Crystal record: MnCu2SnTe3Se (Cm)

This crystal was built from MgCu2SiS3Se (Cm) by replacing S by Te, then replacing Si by Sn, then replacing Mg by Mn.

Method
The DFT code relaxed the cell in r2SCAN, with the DFT code's soft PAW datasets, plane waves to 500 eV, Gaussian smearing of 0.1 eV. A copy was also relaxed with PBEsol and the machine-learned potential SevenNet-0.

Computing times, on virtual CPUs of a shared AMD EPYC server
Method | k-points | One run
r2SCAN | 7×7×6 | 2 min on 4 CPUs
PBEsol | 7×7×6 | 2.6 min on 2 CPUs
HSEsol | 7×7×6 | 2.4 min on 16 CPUs
HSE06 | 7×7×6 | 2.5 min on 16 CPUs
SevenNet-0 | n/a | under 1 s on 1 CPU
PBEsol+DMFT (w2dynamics) | 6×6×6 | not given
One run is the wall time to compute the 8-atom cell from scratch, at fixed geometry with those k-points, plus any analysis of its bands, orbitals and charges, which differs between methods. DMFT's k-points and times are for primitive cells, which can have fewer atoms, and one run covers its bands and all the iterations of its loop.

r2SCAN tends to overstate a metal's moments. The formation energy's elemental references include antiferromagnetic fcc Mn. The density of states is a broadened average over interpolated bands, and can be 20% or more from the value at the Fermi level itself. Bulk MnCu2SnTe3Se was computed with parallel spins. At its relaxed geometry under PBEsol, the lower of two antiparallel starts ends within 15 meV per magnetic atom, so the true order is left open.

Structure
The crystal is monoclinic (Cm). Its primitive cell in POSCAR format:
MnCu2SnTe3Se
1.0
4.296 -4.2963 -0.0418
4.296 4.2963 -0.0418
-4.2727 0 6.082
Mn Sn Te Cu Se
1 1 3 2 1
Direct
0.4883 0.4883 0.5053
0.0056 0.0056 0.4925
0.8808 0.8808 0.7668
0.1132 0.5972 0.212
0.5972 0.1132 0.212
0.7257 0.2502 0.9779
0.2502 0.7257 0.9779
0.3815 0.3815 0.7603

Stability
At 0 K, SevenNet-0 finds no imaginary vibration in a supercell of 64 atoms.

Properties
Property | Method and value
Formation energy (eV/atom) | r2SCAN gives −0.323, PBEsol gives −0.104, SevenNet-0 gives −0.221
Spin moment per atom (μB) | r2SCAN gives 0.62, PBEsol gives 0.56
Volume per atom (Å³) | r2SCAN gives 27.87, PBEsol gives 26.71, SevenNet-0 gives 28.41
Bulk modulus (GPa) | SevenNet-0 gives 46
Density of states at E_F (states/eV per atom) | r2SCAN gives 0.07, PBEsol gives 0.28

It has no band gap in r2SCAN. Dynamical mean-field theory (PBEsol+DMFT in w2dynamics; U = 6 eV and J = 0.76 eV on Mn d; a static U of 3 eV on Se p and 2 eV on Te p) describes the paramagnet at 600 K. Such results depend on U and J, and a gap is typically 0.6 eV off. The paramagnet is an insulator, whose states are 9% Mn d just below the gap and 49% just above. It has a gap of about 0.2 eV and unscreened d moments of up to 4.4 μB.